Crystal record: InGa5BP7 (R3m)

InGa5BP7 was modelled from InGa5BAs7 (R3m; itself made from GaAs by substitution) by replacing As by P.

How was it computed?
The geometry is from r2SCAN (VASP, 520 eV cutoff) under symmetry constraints. Single-point runs followed with G0W0@HSE06 (VASP). Values from PBEsol (VASP) follow a separate relaxation.

Computing times, on virtual CPUs of a shared Intel Xeon server
Method | k-points | One run
r2SCAN (VASP) | 8×8×8 | 3.3 min on 16 CPUs
PBEsol (VASP) | 8×8×8 | 3.4 min on 6 CPUs
G0W0@HSE06 (VASP) | 3×3×3 | 1.8 h on 16 CPUs
evGW0@r2SCAN (VASP) | 3×3×3 | 71 min on 16 CPUs
One run is the wall time to compute the 14-atom cell from scratch, at fixed geometry with those k-points, plus any analysis of its bands, orbitals and charges, which differs between methods.

The G0W0@HSE06 gap is rough, as its basis and k-mesh aren't fully converged. The formation energy's elemental references include orthorhombic P.

What does the calculation predict?
Band gap (eV): r2SCAN gives 0.20, G0W0@HSE06 gives 0.99, PBEsol gives 0.02
Formation energy (eV/atom): r2SCAN gives −0.344, PBEsol gives −0.236
Volume per atom (Å³): r2SCAN gives 19.78, PBEsol gives 19.58

The r2SCAN gap is so narrow that the bands may be crossed or inverted. The self-consistent evGW0@r2SCAN in the program VASP gives a band gap of 0.88 eV. The tight-binding model GFN1-xTB disagrees on the volume per atom, giving 21.38 Å³.

What is known of its stability?
At 0 K, the machine-learned potential PET-OMAD-S finds no imaginary vibration in a supercell of 56 atoms.

Where are the atoms?
Trigonal, R3m (No. 160, hexagonal axes), with a = 3.815 Å, c = 65.899 Å
B 3a (0, 0, 0.1467)
Ga 3a (0, 0, 0.9992), 3a (0, 0, 0.7138), 3a (0, 0, 0.8554), 3a (0, 0, 0.5700), 3a (0, 0, 0.2846)
P 3a (0, 0, 0.0349), 3a (0, 0, 0.7492), 3a (0, 0, 0.4708), 3a (0, 0, 0.1764), 3a (0, 0, 0.8910), 3a (0, 0, 0.6056), 3a (0, 0, 0.3203)
In 3a (0, 0, 0.4322)